Relaxed structures: Hf2ZrFe9

In Hf2ZrFe9, one Zr atom in 4 was replaced by Ti, Nb or Mo. All runs used one cell of 48 atoms, in which the atoms and the lattice relaxed.

Hf2ZrFe9 (R-3m), spin-polarized, relaxed in r2SCAN:
{"group": "R-3m", "cell": {"a": 4.946, "c": 23.871}, "sites": [["Fe", "3b", 0, 0, 0.5], ["Fe", "6c", 0, 0, 0.3331], ["Fe", "18h", 0.002, 0.501, 0.9162], ["Hf", "6c", 0, 0, 0.1421], ["Zr", "3a", 0, 0, 0]]}

Hf2ZrFe9 (R-3m), spin-polarized, relaxed in r2SCAN+rVV10:
{"group": "R-3m", "cell": {"a": 4.928, "c": 23.778}, "sites": [["Fe", "3b", 0, 0, 0.5], ["Fe", "6c", 0, 0, 0.3331], ["Fe", "18h", 0.0021, 0.5011, 0.9161], ["Hf", "6c", 0, 0, 0.1421], ["Zr", "3a", 0, 0, 0]]}

Ti substituting for Zr in Hf2ZrFe9 (R-3m), 1 in 4, spin-polarized, relaxed in r2SCAN (doubtful):
{"group": "R-3m", "cell": {"a": 9.873, "c": 23.853}, "sites": [["Fe", "3b", 0, 0, 0.5], ["Fe", "6c", 0, 0, 0.3331], ["Fe", "9d", 0, 0.5, 0.5], ["Fe", "18h", 0.0049, 0.5024, 0.6669], ["Fe", "18h", 0.0829, 0.1659, 0.7504], ["Fe", "18h", 0.084, 0.168, 0.583], ["Fe", "36i", 0.001, 0.2506, 0.0839], ["Hf", "6c", 0, 0, 0.1414], ["Hf", "18h", 0.0002, 0.5001, 0.8579], ["Ti", "3a", 0, 0, 0], ["Zr", "9e", 0, 0.5, 0]]}

Ti substituting for Zr in Hf2ZrFe9 (R-3m), 1 in 4, spin-polarized, relaxed in PBEsol (doubtful):
{"group": "R-3m", "cell": {"a": 9.565, "c": 23.385}, "sites": [["Fe", "3b", 0, 0, 0.5], ["Fe", "6c", 0, 0, 0.3336], ["Fe", "9d", 0, 0.5, 0.5], ["Fe", "18h", 0.0084, 0.5042, 0.6665], ["Fe", "18h", 0.0825, 0.1651, 0.75], ["Fe", "18h", 0.0845, 0.1691, 0.5833], ["Fe", "36i", 0.002, 0.2501, 0.0836], ["Hf", "6c", 0, 0, 0.1408], ["Hf", "18h", 0, 0.5, 0.859], ["Ti", "3a", 0, 0, 0], ["Zr", "9e", 0, 0.5, 0]]}

Ti substituting for Zr in Hf2ZrFe9 (R-3m), 1 in 4, spin-polarized, relaxed in r2SCAN+rVV10 (doubtful):
{"group": "R-3m", "cell": {"a": 9.838, "c": 23.768}, "sites": [["Fe", "3b", 0, 0, 0.5], ["Fe", "6c", 0, 0, 0.3331], ["Fe", "9d", 0, 0.5, 0.5], ["Fe", "18h", 0.0048, 0.5024, 0.6669], ["Fe", "18h", 0.0829, 0.1658, 0.7504], ["Fe", "18h", 0.084, 0.1681, 0.583], ["Fe", "36i", 0.0011, 0.2506, 0.0839], ["Hf", "6c", 0, 0, 0.1413], ["Hf", "18h", 0.0002, 0.5001, 0.8579], ["Ti", "3a", 0, 0, 0], ["Zr", "9e", 0, 0.5, 0]]}

Nb substituting for Zr in Hf2ZrFe9 (R-3m), 1 in 4, spin-polarized, relaxed in r2SCAN:
{"group": "R-3m", "cell": {"a": 9.869, "c": 23.85}, "sites": [["Fe", "3b", 0, 0, 0.5], ["Fe", "6c", 0, 0, 0.3331], ["Fe", "9d", 0, 0.5, 0.5], ["Fe", "18h", 0.004, 0.502, 0.6669], ["Fe", "18h", 0.0829, 0.1659, 0.7503], ["Fe", "18h", 0.084, 0.168, 0.583], ["Fe", "36i", 0.001, 0.2505, 0.0839], ["Hf", "6c", 0, 0, 0.141], ["Hf", "18h", 0.0003, 0.5001, 0.8579], ["Nb", "3a", 0, 0, 0], ["Zr", "9e", 0, 0.5, 0]]}

Nb substituting for Zr in Hf2ZrFe9 (R-3m), 1 in 4, spin-polarized, relaxed in PBEsol:
{"group": "R-3m", "cell": {"a": 9.568, "c": 23.362}, "sites": [["Fe", "3b", 0, 0, 0.5], ["Fe", "6c", 0, 0, 0.3337], ["Fe", "9d", 0, 0.5, 0.5], ["Fe", "18h", 0.0076, 0.5038, 0.6664], ["Fe", "18h", 0.0824, 0.1649, 0.7499], ["Fe", "18h", 0.0845, 0.1691, 0.5833], ["Fe", "36i", 0.002, 0.2501, 0.0836], ["Hf", "6c", 0, 0, 0.1405], ["Hf", "18h", 0.0001, 0.5001, 0.859], ["Nb", "3a", 0, 0, 0], ["Zr", "9e", 0, 0.5, 0]]}

Nb substituting for Zr in Hf2ZrFe9 (R-3m), 1 in 4, spin-polarized, relaxed in r2SCAN+rVV10:
{"group": "R-3m", "cell": {"a": 9.834, "c": 23.767}, "sites": [["Fe", "3b", 0, 0, 0.5], ["Fe", "6c", 0, 0, 0.3332], ["Fe", "9d", 0, 0.5, 0.5], ["Fe", "18h", 0.0039, 0.5019, 0.6669], ["Fe", "18h", 0.0829, 0.1658, 0.7503], ["Fe", "18h", 0.084, 0.1681, 0.583], ["Fe", "36i", 0.001, 0.2505, 0.0839], ["Hf", "6c", 0, 0, 0.141], ["Hf", "18h", 0.0003, 0.5001, 0.8579], ["Nb", "3a", 0, 0, 0], ["Zr", "9e", 0, 0.5, 0]]}

Mo substituting for Zr in Hf2ZrFe9 (R-3m), 1 in 4, spin-polarized, relaxed in r2SCAN:
{"group": "R-3m", "cell": {"a": 9.86, "c": 23.85}, "sites": [["Fe", "3b", 0, 0, 0.5], ["Fe", "6c", 0, 0, 0.333], ["Fe", "9d", 0, 0.5, 0.5], ["Fe", "18h", 0.0061, 0.503, 0.6669], ["Fe", "18h", 0.0829, 0.1658, 0.7504], ["Fe", "18h", 0.084, 0.1679, 0.5831], ["Fe", "36i", 0.0009, 0.2508, 0.0838], ["Hf", "6c", 0, 0, 0.1393], ["Hf", "18h", 0.0006, 0.5003, 0.8577], ["Mo", "3a", 0, 0, 0], ["Zr", "9e", 0, 0.5, 0]]}

Mo substituting for Zr in Hf2ZrFe9 (R-3m), 1 in 4, spin-polarized, relaxed in PBEsol:
{"group": "R-3m", "cell": {"a": 9.555, "c": 23.307}, "sites": [["Fe", "3b", 0, 0, 0.5], ["Fe", "6c", 0, 0, 0.3339], ["Fe", "9d", 0, 0.5, 0.5], ["Fe", "18h", 0.0113, 0.5056, 0.6663], ["Fe", "18h", 0.0825, 0.1651, 0.7495], ["Fe", "18h", 0.0847, 0.1693, 0.5837], ["Fe", "36i", 0.002, 0.2496, 0.0834], ["Hf", "6c", 0, 0, 0.1398], ["Hf", "18h", 0.0003, 0.5001, 0.8592], ["Mo", "3a", 0, 0, 0], ["Zr", "9e", 0, 0.5, 0]]}

Mo substituting for Zr in Hf2ZrFe9 (R-3m), 1 in 4, spin-polarized, relaxed in r2SCAN+rVV10:
{"group": "R-3m", "cell": {"a": 9.823, "c": 23.762}, "sites": [["Fe", "3b", 0, 0, 0.5], ["Fe", "6c", 0, 0, 0.333], ["Fe", "9d", 0, 0.5, 0.5], ["Fe", "18h", 0.0063, 0.5032, 0.6669], ["Fe", "18h", 0.0829, 0.1658, 0.7504], ["Fe", "18h", 0.084, 0.1681, 0.5831], ["Fe", "36i", 0.001, 0.2508, 0.0839], ["Hf", "6c", 0, 0, 0.1394], ["Hf", "18h", 0.0006, 0.5003, 0.8578], ["Mo", "3a", 0, 0, 0], ["Zr", "9e", 0, 0.5, 0]]}
